Relaxed structures: LiAgTa2O6

Biaxial strain was applied to LiAgTa2O6 in the (0001) plane. Positive strain is tensile. Indices refer to the conventional cell of the ordered crystal (R3). The atoms and the rest of the lattice relaxed, so that the only stress is the imposed one.

LiAgTa2O6 (R3), -0.5% biaxial strain in the (0001) plane, relaxed in PBEsol (VASP):
{"group": "R3", "cell": {"a": 5.317, "c": 13.91}, "sites": [["Ag", "3a", 0, 0, 0.251], ["Li", "3a", 0, 0, 0.7124], ["O", "9b", 0.0012, 0.6125, 0.7582], ["O", "9b", 0.0096, 0.4306, 0.2614], ["Ta", "3a", 0, 0, 0.0039], ["Ta", "3a", 0, 0, 0.4977]]}

LiAgTa2O6 (R3), -1% biaxial strain in the (0001) plane, relaxed in PBEsol (VASP):
{"group": "R3", "cell": {"a": 5.291, "c": 13.968}, "sites": [["Ag", "3a", 0, 0, 0.7493], ["Li", "3a", 0, 0, 0.2879], ["O", "9b", 0.0524, 0.7179, 0.5751], ["O", "9b", 0.0971, 0.3429, 0.072], ["Ta", "3a", 0, 0, 0.5022], ["Ta", "3a", 0, 0, 0.9957]]}

LiAgTa2O6 (R3), -1.5% biaxial strain in the (0001) plane, relaxed in PBEsol (VASP):
{"group": "R3", "cell": {"a": 5.264, "c": 14.026}, "sites": [["Ag", "3a", 0, 0, 0.2503], ["Li", "3a", 0, 0, 0.7117], ["O", "9b", 0.0011, 0.6182, 0.7583], ["O", "9b", 0.0096, 0.4304, 0.2614], ["Ta", "3a", 0, 0, 0.0047], ["Ta", "3a", 0, 0, 0.4979]]}

LiAgTa2O6 (R3), -1.5% biaxial strain in the (0001) plane, other dimensions held, relaxed in PBEsol (VASP):
{"group": "R3", "cell": {"a": 5.264, "c": 13.854}, "sites": [["Ag", "3a", 0, 0, 0.251], ["Li", "3a", 0, 0, 0.7131], ["O", "9b", 0.0016, 0.6211, 0.7581], ["O", "9b", 0.0097, 0.4291, 0.261], ["Ta", "3a", 0, 0, 0.0048], ["Ta", "3a", 0, 0, 0.4977]]}
